Relaxed structures: In2AlSb3

A uniaxial stress strained In2AlSb3 along [110]. Positive strain is tensile. Indices refer to the conventional cell of the ordered crystal (I4/mmm). On the cubic axes of the simpler crystal in which Al and In aren't told apart, [110] is of the type <100>. The atoms and the rest of the lattice relaxed, so that the only stress is the imposed one.

In2AlSb3 (I4/mmm), -3% uniaxial strain along [110], relaxed in r2SCAN:
{"group": "Fmmm", "cell": {"a": 5.794, "b": 6.017, "c": 18.034}, "sites": [["Al", "4b", 0, 0, 0.5], ["In", "8i", 0, 0, 0.1698], ["Sb", "4a", 0, 0, 0], ["Sb", "8i", 0, 0, 0.3415]]}

In2AlSb3 (I4/mmm), -3% uniaxial strain along [110], relaxed in PBEsol:
{"group": "Fmmm", "cell": {"a": 5.74, "b": 5.955, "c": 17.917}, "sites": [["Al", "4b", 0, 0, 0.5], ["In", "8i", 0, 0, 0.1711], ["Sb", "4a", 0, 0, 0], ["Sb", "8i", 0, 0, 0.3423]]}

In2AlSb3 (I4/mmm), -1.5% uniaxial strain along [110], relaxed in r2SCAN:
{"group": "Fmmm", "cell": {"a": 5.884, "b": 5.997, "c": 17.981}, "sites": [["Al", "4b", 0, 0, 0.5], ["In", "8i", 0, 0, 0.1694], ["Sb", "4a", 0, 0, 0], ["Sb", "8i", 0, 0, 0.3412]]}

In2AlSb3 (I4/mmm), -1.5% uniaxial strain along [110], relaxed in PBEsol:
{"group": "Fmmm", "cell": {"a": 5.828, "b": 5.934, "c": 17.874}, "sites": [["Al", "4b", 0, 0, 0.5], ["In", "8i", 0, 0, 0.1706], ["Sb", "4a", 0, 0, 0], ["Sb", "8i", 0, 0, 0.342]]}

In2AlSb3 (I4/mmm), +1.5% uniaxial strain along [110], relaxed in r2SCAN:
{"group": "Fmmm", "cell": {"a": 5.953, "b": 6.063, "c": 17.879}, "sites": [["Al", "4b", 0, 0, 0.5], ["In", "8i", 0, 0, 0.169], ["Sb", "4a", 0, 0, 0], ["Sb", "8i", 0, 0, 0.3408]]}

In2AlSb3 (I4/mmm), +1.5% uniaxial strain along [110], relaxed in PBEsol:
{"group": "Fmmm", "cell": {"a": 5.901, "b": 6.006, "c": 17.773}, "sites": [["Al", "4b", 0, 0, 0.5], ["In", "8i", 0, 0, 0.1699], ["Sb", "4a", 0, 0, 0], ["Sb", "8i", 0, 0, 0.3414]]}

In2AlSb3 (I4/mmm), +3% uniaxial strain along [110], relaxed in r2SCAN:
{"group": "Fmmm", "cell": {"a": 5.937, "b": 6.153, "c": 17.831}, "sites": [["Al", "4b", 0, 0, 0.5], ["In", "8i", 0, 0, 0.1689], ["Sb", "4a", 0, 0, 0], ["Sb", "8i", 0, 0, 0.3408]]}

In2AlSb3 (I4/mmm), +3% uniaxial strain along [110], relaxed in PBEsol:
{"group": "Fmmm", "cell": {"a": 5.885, "b": 6.095, "c": 17.712}, "sites": [["Al", "4b", 0, 0, 0.5], ["In", "8i", 0, 0, 0.1697], ["Sb", "4a", 0, 0, 0], ["Sb", "8i", 0, 0, 0.3412]]}

In2AlSb3 (I4/mmm), +3% uniaxial strain along [110], other dimensions held, relaxed in r2SCAN:
{"group": "Fmmm", "cell": {"a": 5.974, "b": 6.153, "c": 17.932}, "sites": [["Al", "4b", 0, 0, 0.5], ["In", "8i", 0, 0, 0.1688], ["Sb", "4a", 0, 0, 0], ["Sb", "8i", 0, 0, 0.3408]]}

In2AlSb3 (I4/mmm), +3% uniaxial strain along [110], other dimensions held, relaxed in PBEsol:
{"group": "Fmmm", "cell": {"a": 5.917, "b": 6.095, "c": 17.83}, "sites": [["Al", "4b", 0, 0, 0.5], ["In", "8i", 0, 0, 0.1696], ["Sb", "4a", 0, 0, 0], ["Sb", "8i", 0, 0, 0.3412]]}
